Relaxed structures: UO3

Films of UO3 with (100) faces were cut to different thicknesses. Each has the bulk's composition, and bare surfaces. The in-plane lattice was held at the bulk's, and all atoms relaxed.

UO3 (P212121), relaxed in PBEsol+U:
{"group": "P2_12_12_1", "cell": {"a": 5.254, "b": 5.469, "c": 7.603}, "sites": [["O", "4a", 0.0333, 0.1383, 0.4102], ["O", "4a", 0.0776, 0.3704, 0.7504], ["O", "4a", 0.0873, 0.1267, 0.0765], ["U", "4a", 0.2163, 0.8838, 0.3227]]}

UO3 (P212121), relaxed in r2SCAN+rVV10:
{"group": "P2_12_12_1", "cell": {"a": 5.215, "b": 5.447, "c": 7.437}, "sites": [["O", "4a", 0.0438, 0.1441, 0.4111], ["O", "4a", 0.0827, 0.3925, 0.7517], ["O", "4a", 0.0872, 0.1349, 0.0741], ["U", "4a", 0.217, 0.88, 0.3136]]}

The (100) surface of UO3 (P212121), 5.2 Å film, relaxed in PBEsol+U:
16
Lattice="5.4692 0 0 0 7.6019 0 0 0 17.8709" pbc="T T F"
O 4.532 4.438 6.122
O 3.801 1.149 6.889
O 0.362 6.726 7.04
U 5.41 4.793 7.624
O 0.786 2.775 7.973
U 5.034 0.83 8.115
O 3.626 3.376 8.521
O 3.796 6.307 8.697
O 1.061 5.096 9.174
O 0.891 0.425 9.35
U 2.299 2.971 9.755
O 3.521 1.026 9.898
U 2.675 6.61 10.246
O 3.096 4.676 10.831
O 1.066 2.652 10.982
O 1.798 6.965 11.749

The (100) surface of UO3 (P212121), 5.2 Å film, relaxed in r2SCAN+rVV10:
16
Lattice="5.4476 0 0 0 7.4378 0 0 0 17.8709" pbc="T T F"
O 4.386 4.384 6.146
O 3.665 1.029 6.977
O 0.363 6.624 7.017
U 5.386 4.704 7.584
O 0.814 2.72 7.865
U 4.993 0.849 8.139
O 3.724 3.21 8.572
O 3.906 6.183 8.776
O 1.182 4.973 9.095
O 1.001 0.508 9.299
U 2.269 2.87 9.732
O 3.538 0.999 10.006
U 2.662 6.453 10.286
O 0.941 2.69 10.894
O 3.087 4.533 10.853
O 1.662 6.773 11.725

The (100) surface of UO3 (P212121), 7.8 Å film, relaxed in r2SCAN+rVV10:
24
Lattice="5.4476 0 0 0 7.4378 0 0 0 20.4691" pbc="T T F"
O 4.731 4.541 6.376
O 3.92 1.372 6.519
O 0.584 6.983 7.063
U 0.517 5.017 7.577
U 4.821 1.112 8.016
O 0.828 2.935 8.184
O 3.599 3.051 8.912
O 1.813 5.355 8.92
O 4.389 6.067 8.883
O 2.862 0.666 9.263
O 0.204 0.882 9.636
U 2.172 2.589 10.027
U 3.275 6.308 10.443
O 5.244 4.6 10.833
O 2.586 4.385 11.206
O 3.635 1.636 11.549
O 1.059 2.348 11.586
O 1.849 6.769 11.557
O 4.619 6.654 12.285
U 0.627 4.83 12.453
U 4.93 1.298 12.892
O 4.864 3.264 13.406
O 1.528 5.091 13.95
O 0.717 0.823 14.093

The (100) surface of UO3 (P212121), 10.4 Å film, relaxed in PBEsol+U:
32
Lattice="5.4692 0 0 0 7.6019 0 0 0 23.0673" pbc="T T F"
O 4.633 4.494 6.442
O 3.731 1.631 6.553
O 0.096 7.05 6.813
U 0.482 5.124 7.465
U 4.838 1.199 7.866
O 0.752 3.086 8.276
O 1.922 5.696 8.496
O 3.48 3.038 9.018
O 0.527 0.689 9.163
O 4.602 5.702 9.244
O 3.216 0.531 9.323
U 2.084 2.453 10.042
U 3.246 6.259 10.401
O 1.988 4.416 11.041
O 0.783 2.013 11.285
O 1.904 6.922 11.436
O 4.638 4.481 11.631
O 3.518 1.788 11.783
O 4.723 6.987 12.026
U 0.511 5.144 12.666
U 4.819 1.348 13.025
O 0.481 3.27 13.744
O 1.868 5.701 13.823
O 3.261 3.112 13.904
O 0.746 0.763 14.049
O 4.657 5.707 14.572
O 3.487 0.714 14.791
U 2.103 2.602 15.202
U 3.217 6.279 15.602
O 2.831 4.353 16.254
O 0.996 2.17 16.514
O 1.898 6.909 16.625

The (100) surface of UO3 (P212121), 10.4 Å film, relaxed in r2SCAN+rVV10:
32
Lattice="5.4476 0 0 0 7.4378 0 0 0 23.0673" pbc="T T F"
O 3.599 1.557 6.538
O 4.646 4.354 6.455
O 0.122 6.943 6.826
U 0.532 5.033 7.444
U 4.746 1.238 7.855
O 0.798 3.04 8.26
O 2.001 5.575 8.478
O 3.498 2.971 9.032
O 0.439 0.739 9.202
O 4.663 5.611 9.239
O 3.14 0.508 9.267
U 2.053 2.346 10.043
U 3.258 6.078 10.395
O 1.965 4.317 11.025
O 0.773 1.986 11.374
O 1.9 6.774 11.427
O 4.623 4.383 11.64
O 3.497 1.732 11.694
O 4.689 6.84 12.042
U 0.534 5.079 12.672
U 4.777 1.372 13.025
O 0.416 3.21 13.8
O 1.939 5.545 13.828
O 3.163 2.98 13.865
O 0.774 0.748 14.035
O 4.725 5.582 14.589
O 3.522 0.679 14.807
U 2.023 2.481 15.212
U 3.255 6.124 15.624
O 2.846 4.214 16.242
O 0.876 2.162 16.529
O 1.922 6.802 16.612

The (100) surface of UO3 (P212121), 13.0 Å film, relaxed in PBEsol+U:
40
Lattice="5.4692 0 0 0 7.6019 0 0 0 25.6655" pbc="T T F"
O 4.707 4.512 6.424
O 3.764 1.66 6.573
O 0.139 7.079 6.78
U 0.554 5.158 7.441
U 4.915 1.228 7.849
O 0.817 3.125 8.264
O 2 5.74 8.458
O 3.542 3.072 9.027
O 0.654 0.71 9.097
O 4.69 5.72 9.229
O 3.336 0.574 9.352
U 2.135 2.483 10.03
U 3.325 6.282 10.379
O 2.06 4.442 11.027
O 0.789 2.05 11.222
O 1.971 6.952 11.4
O 4.715 4.518 11.656
O 3.499 1.93 11.895
O 4.784 7.064 11.944
U 0.616 5.176 12.651
U 4.854 1.375 13.014
O 0.685 3.263 13.721
O 1.971 5.731 13.771
O 0.754 0.717 14.01
O 3.498 3.151 14.266
O 4.681 5.851 14.443
O 3.409 0.641 14.639
U 2.145 2.481 15.286
U 3.334 6.284 15.636
O 2.133 4.375 16.313
O 0.779 1.919 16.437
O 4.815 4.511 16.569
O 1.927 6.873 16.638
O 3.47 1.939 17.208
O 4.652 6.926 17.402
U 0.554 5.029 17.816
U 4.915 1.357 18.225
O 5.33 3.278 18.885
O 1.705 5.461 19.092
O 0.762 0.711 19.242

The (100) surface of UO3 (P212121), 13.0 Å film, relaxed in r2SCAN+rVV10:
40
Lattice="5.4476 0 0 0 7.4378 0 0 0 25.6655" pbc="T T F"
O 4.739 4.318 6.458
O 3.587 1.577 6.627
O 0.108 6.949 6.775
U 0.607 5.062 7.429
U 4.845 1.268 7.843
O 0.878 3.092 8.285
O 2.096 5.648 8.416
O 0.659 0.725 9.06
O 3.571 3.008 9.094
O 4.774 5.604 9.243
O 3.35 0.551 9.355
U 2.111 2.362 10.053
U 3.342 6.081 10.372
O 1.998 4.333 11.008
O 0.694 2.014 11.237
O 1.964 6.806 11.364
O 4.653 4.424 11.699
O 3.385 1.878 11.923
O 4.753 6.935 11.93
U 0.626 5.125 12.646
U 4.822 1.406 13.02
O 0.695 3.216 13.736
O 2.063 5.597 13.743
O 0.795 0.705 13.966
O 3.484 3.087 14.301
O 4.753 5.733 14.428
O 3.45 0.615 14.658
U 2.106 2.362 15.293
U 3.337 6.081 15.613
O 2.098 4.27 16.31
O 0.674 1.885 16.422
O 4.789 4.444 16.605
O 1.876 6.727 16.572
O 3.352 1.929 17.25
O 4.57 6.811 17.38
U 0.602 4.987 17.822
U 4.841 1.343 18.236
O 5.339 3.23 18.89
O 1.861 5.296 19.038
O 0.708 0.599 19.208
